Crystal record: La2NiS (Cmcm)

The starting structure is a calculated one from the Alexandria database (agm005756607).

Method
Our DFT code relaxed the cell in PBEsol, with our DFT code's soft PAW datasets, plane waves to 420 eV, Gaussian smearing of 0.1 eV. That geometry also served for the hybrid HSE06 (our DFT code) and the hybrid HISS (our DFT code). A copy was also relaxed with the machine-learned potential SevenNet-0.

Computing times, on virtual CPUs of a shared Intel Xeon server
Method | k-points | One run
PBEsol (our DFT code) | 9×9×9 | 3.2 min on 1 CPU
r2SCAN (VASP) | 9×9×9 | not given
HSE06 (our DFT code) | 9×9×9 | 2 min on 16 CPUs
HISS (our DFT code) | 9×9×9 | 2.5 min on 16 CPUs
SevenNet-0 | n/a | under 1 s on 1 CPU
PBEsol+DMFT (w2dynamics) | 10×8×10 | not given
One run is the wall time to compute the 8-atom cell from scratch, at fixed geometry with those k-points, plus any analysis of its bands, orbitals and charges, which differs between methods. DMFT's k-points and times are for primitive cells, which can have fewer atoms, and one run covers its bands and all the iterations of its loop.

The properties listed below are for a state with no moment on Ni. The formation energy's elemental references include the S8 molecule. HSE06 tends to make a metal's bands too wide and its moments too large, so a GGA is often nearer to measurement. HISS tends to make a metal's bands too wide and its moments too large, so a GGA is often nearer to measurement. HISS is a doubly range-separated hybrid on PBE, with exact exchange only at middle range. The density of states is a broadened average over interpolated bands, and can be 20% or more from the value at the Fermi level itself.

Structure
{"space_group": "Cmcm (No. 63)", "abc_angstrom": [3.979, 23.202, 4.117], "angles": [90, 90, 90], "sites": [["S", "4c", 0, 0.189, 0.75], ["Ni", "4c", 0, 0.5325, 0.25], ["La", "4c", 0, 0.0642, 0.75], ["La", "4c", 0, 0.6872, 0.25]]}

Properties
Property | Method and value
Formation energy (eV/atom) | PBEsol gives −1.220, SevenNet-0 gives −1.164
Volume per atom (Å³) | PBEsol gives 23.76, SevenNet-0 gives 25.24
Bulk modulus (GPa) | PBEsol gives 64
Density of states at E_F (states/eV per atom) | PBEsol gives 0.74, HSE06 gives 0.54, HISS gives 0.52
Shear modulus (GPa) | PBEsol gives 26
Debye temperature from elasticity (K) | PBEsol gives 234
Highest phonon at Γ (cm⁻¹) | PBEsol gives 283, SevenNet-0 gives 237

It has no band gap in PBEsol. It has none in HSE06 or HISS either. Dynamical mean-field theory (PBEsol+DMFT in w2dynamics; U = 8.5 eV and J = 0.93 eV on Ni d; a static U of 3 eV on S p; no 4f states) describes the paramagnet at 600 K. Such results depend on U and J, and some true Mott insulators stay metals. The paramagnet is a Fermi liquid. It has a mass enhancement of 1.1 and no large unscreened d moment.

Stability
At 0 K, PBEsol finds no imaginary vibration at the zone centre, though SevenNet-0 finds it unstable against strain.